Relaxed structures: BiTaSe4

In a sheet of BiTaSe4, a fraction x of the Ta atoms was replaced by Nb. Every composition used one cell of 12 atoms with 2 of these sites, and the atoms and the in-plane lattice relaxed.

A sheet of BiTaSe4, relaxed in LDA (Quantum ESPRESSO):
12
Lattice="3.6971 6.8641 0 -7.3943 0 0 0 0 16.224" pbc="T T F"
Se -1.849 5.407 6.526
Se 1.849 5.407 6.526
Se -3.697 2.419 6.611
Se 0 2.419 6.611
Bi -3.697 0 8.112
Bi 0 0 8.112
Ta -1.849 3.432 8.112
Ta 1.849 3.432 8.112
Se -3.697 4.445 9.613
Se 0 4.445 9.613
Se -5.546 1.457 9.698
Se -1.849 1.457 9.698

A sheet of Bi2TaNbSe8, unstable to distortion according to a learned potential, relaxed in LDA (Quantum ESPRESSO):
12
Lattice="3.6789 6.8642 0 -7.3578 0 0 0 0 16.228" pbc="T T F"
Se -1.839 5.401 6.517
Se 1.839 5.416 6.518
Se -3.666 2.409 6.603
Se -0.013 2.409 6.603
Bi -3.679 0 8.114
Bi 0 0 8.114
Ta -1.839 3.432 8.114
Nb 1.839 3.432 8.114
Se -3.666 4.455 9.625
Se -0.013 4.455 9.625
Se -5.518 1.448 9.71
Se -1.839 1.463 9.711

A sheet of BiNbSe4, relaxed in LDA (Quantum ESPRESSO):
12
Lattice="3.6778 6.8444 0 -7.3556 0 0 0 0 16.228" pbc="T T F"
Se -1.839 5.402 6.512
Se 1.839 5.402 6.512
Se -3.678 2.394 6.595
Se 0 2.394 6.595
Bi -3.678 0 8.114
Bi 0 0 8.114
Nb -1.839 3.422 8.114
Nb 1.839 3.422 8.114
Se -3.678 4.45 9.633
Se 0 4.45 9.633
Se -5.517 1.442 9.716
Se -1.839 1.442 9.716
